Relaxed structures: Hf3Ge2

In Hf3Ge2, one Hf atom in 18 (6-fold site) was replaced by Ru or Au. All runs used one cell of 30 atoms, in which the atoms and the lattice relaxed.

Hf3Ge2 (P4/mbm), relaxed in r2SCAN+D3(BJ)-ATM:
{"group": "P4/mbm", "cell": {"a": 7.093, "c": 3.694}, "sites": [["Ge", "4g", 0.1305, 0.3695, 0], ["Hf", "2a", 0, 0, 0], ["Hf", "4h", 0.1701, 0.6701, 0.5]]}

Ru substituting for Hf (6-fold site) in Hf3Ge2 (P4/mbm), 1 in 18, relaxed in r2SCAN:
{"group": "Amm2", "cell": {"a": 10.959, "b": 10.06, "c": 10.052}, "sites": [["Ge", "2b", 0.5, 0, 0.1312], ["Ge", "2b", 0.5, 0, 0.8699], ["Ge", "4c", 0.1545, 0, 0.8615], ["Ge", "4c", 0.1682, 0, 0.1317], ["Ge", "4e", 0.5, 0.1321, 0.5032], ["Ge", "8f", 0.1652, 0.1293, 0.5018], ["Hf", "2a", 0, 0, 0.331], ["Hf", "4c", 0.3324, 0, 0.6715], ["Hf", "4c", 0.3326, 0, 0.3334], ["Hf", "4d", 0, 0.1686, 0.0042], ["Hf", "4e", 0.5, 0.2495, 0.2515], ["Hf", "8f", 0.1626, 0.2499, 0.7499], ["Hf", "8f", 0.3297, 0.1689, 0.9998], ["Ru", "2a", 0, 0, 0.6478]]}

Ru substituting for Hf (6-fold site) in Hf3Ge2 (P4/mbm), 1 in 18, relaxed in PBEsol:
{"group": "Amm2", "cell": {"a": 10.815, "b": 10.023, "c": 9.997}, "sites": [["Ge", "2b", 0.5, 0, 0.1309], ["Ge", "2b", 0.5, 0, 0.8702], ["Ge", "4c", 0.1537, 0, 0.8617], ["Ge", "4c", 0.1683, 0, 0.1312], ["Ge", "4e", 0.5, 0.1318, 0.5031], ["Ge", "8f", 0.1654, 0.1291, 0.5017], ["Hf", "2a", 0, 0, 0.3306], ["Hf", "4c", 0.332, 0, 0.6719], ["Hf", "4c", 0.3328, 0, 0.333], ["Hf", "4d", 0, 0.1695, 0.0048], ["Hf", "4e", 0.5, 0.2495, 0.2513], ["Hf", "8f", 0.1623, 0.25, 0.75], ["Hf", "8f", 0.3298, 0.1695, 0.9995], ["Ru", "2a", 0, 0, 0.6493]]}

Ru substituting for Hf (6-fold site) in Hf3Ge2 (P4/mbm), 1 in 18, relaxed in r2SCAN+D3(BJ)-ATM:
{"group": "Amm2", "cell": {"a": 10.921, "b": 10.033, "c": 10.022}, "sites": [["Ge", "2b", 0.5, 0, 0.1309], ["Ge", "2b", 0.5, 0, 0.8701], ["Ge", "4c", 0.1549, 0, 0.862], ["Ge", "4c", 0.1681, 0, 0.1314], ["Ge", "4e", 0.5, 0.1318, 0.5031], ["Ge", "8f", 0.1652, 0.1292, 0.5018], ["Hf", "2a", 0, 0, 0.3309], ["Hf", "4c", 0.3324, 0, 0.6715], ["Hf", "4c", 0.3326, 0, 0.3331], ["Hf", "4d", 0, 0.1688, 0.0039], ["Hf", "4e", 0.5, 0.2495, 0.2514], ["Hf", "8f", 0.1626, 0.2499, 0.7499], ["Hf", "8f", 0.3297, 0.1692, 0.9997], ["Ru", "2a", 0, 0, 0.6495]]}

Ru substituting for Hf (6-fold site) in Hf3Ge2 (P4/mbm), 1 in 18, relaxed in HSE06:
{"group": "Amm2", "cell": {"a": 10.978, "b": 10.07, "c": 10.078}, "sites": [["Ge", "2b", 0.5, 0, 0.1314], ["Ge", "2b", 0.5, 0, 0.8703], ["Ge", "4c", 0.1519, 0, 0.8591], ["Ge", "4c", 0.1686, 0, 0.1318], ["Ge", "4e", 0.5, 0.1321, 0.5035], ["Ge", "8f", 0.1646, 0.1289, 0.5025], ["Hf", "2a", 0, 0, 0.3303], ["Hf", "4c", 0.3327, 0, 0.334], ["Hf", "4c", 0.3329, 0, 0.6719], ["Hf", "4d", 0, 0.1679, 0.0059], ["Hf", "4e", 0.5, 0.2495, 0.2517], ["Hf", "8f", 0.163, 0.25, 0.7499], ["Hf", "8f", 0.3291, 0.1686, 0.0003], ["Ru", "2a", 0, 0, 0.6413]]}

Au substituting for Hf (6-fold site) in Hf3Ge2 (P4/mbm), 1 in 18, relaxed in r2SCAN:
{"group": "Amm2", "cell": {"a": 11.114, "b": 10.023, "c": 10.098}, "sites": [["Au", "2a", 0, 0, 0.6482], ["Ge", "2b", 0.5, 0, 0.1324], ["Ge", "2b", 0.5, 0, 0.8704], ["Ge", "4c", 0.161, 0, 0.868], ["Ge", "4c", 0.1685, 0, 0.1328], ["Ge", "4e", 0.5, 0.1317, 0.5034], ["Ge", "8f", 0.1722, 0.1325, 0.4953], ["Hf", "2a", 0, 0, 0.3294], ["Hf", "4c", 0.3335, 0, 0.6723], ["Hf", "4c", 0.3342, 0, 0.3326], ["Hf", "4d", 0, 0.1711, 0.006], ["Hf", "4e", 0.5, 0.2494, 0.7517], ["Hf", "8f", 0.1641, 0.2487, 0.7496], ["Hf", "8f", 0.3324, 0.1682, 0.0017]]}

Au substituting for Hf (6-fold site) in Hf3Ge2 (P4/mbm), 1 in 18, relaxed in PBEsol:
{"group": "Amm2", "cell": {"a": 10.954, "b": 9.989, "c": 10.048}, "sites": [["Au", "2a", 0, 0, 0.6489], ["Ge", "2b", 0.5, 0, 0.1318], ["Ge", "2b", 0.5, 0, 0.8706], ["Ge", "4c", 0.1592, 0, 0.8682], ["Ge", "4c", 0.1688, 0, 0.1324], ["Ge", "4e", 0.5, 0.1314, 0.504], ["Ge", "8f", 0.1723, 0.132, 0.4953], ["Hf", "2a", 0, 0, 0.3285], ["Hf", "4c", 0.3328, 0, 0.6729], ["Hf", "4c", 0.3348, 0, 0.3321], ["Hf", "4d", 0, 0.1721, 0.0067], ["Hf", "4e", 0.5, 0.2496, 0.7517], ["Hf", "8f", 0.1638, 0.2488, 0.7496], ["Hf", "8f", 0.3324, 0.1684, 0.0012]]}

Au substituting for Hf (6-fold site) in Hf3Ge2 (P4/mbm), 1 in 18, relaxed in r2SCAN+D3(BJ)-ATM:
{"group": "Amm2", "cell": {"a": 11.072, "b": 9.997, "c": 10.07}, "sites": [["Au", "2a", 0, 0, 0.6495], ["Ge", "2b", 0.5, 0, 0.1321], ["Ge", "2b", 0.5, 0, 0.8705], ["Ge", "4c", 0.161, 0, 0.8682], ["Ge", "4c", 0.1684, 0, 0.1326], ["Ge", "4e", 0.5, 0.1316, 0.5034], ["Ge", "8f", 0.1721, 0.1323, 0.4953], ["Hf", "2a", 0, 0, 0.3293], ["Hf", "4c", 0.3335, 0, 0.6724], ["Hf", "4c", 0.3343, 0, 0.3324], ["Hf", "4d", 0, 0.1713, 0.0059], ["Hf", "4e", 0.5, 0.2495, 0.7516], ["Hf", "8f", 0.1641, 0.2488, 0.7496], ["Hf", "8f", 0.3323, 0.1684, 0.0016]]}

Au substituting for Hf (6-fold site) in Hf3Ge2 (P4/mbm), 1 in 18, relaxed in HSE06:
{"group": "Amm2", "cell": {"a": 11.146, "b": 10.033, "c": 10.109}, "sites": [["Au", "2a", 0, 0, 0.6494], ["Ge", "2b", 0.5, 0, 0.1324], ["Ge", "2b", 0.5, 0, 0.8704], ["Ge", "4c", 0.1615, 0, 0.8677], ["Ge", "4c", 0.1682, 0, 0.1323], ["Ge", "4e", 0.5, 0.1317, 0.5034], ["Ge", "8f", 0.172, 0.1323, 0.4954], ["Hf", "2a", 0, 0, 0.3298], ["Hf", "4c", 0.3341, 0, 0.3325], ["Hf", "4c", 0.3342, 0, 0.6719], ["Hf", "4d", 0, 0.171, 0.0055], ["Hf", "4e", 0.5, 0.2493, 0.7515], ["Hf", "8f", 0.1645, 0.2493, 0.7497], ["Hf", "8f", 0.3318, 0.1682, 0.002]]}
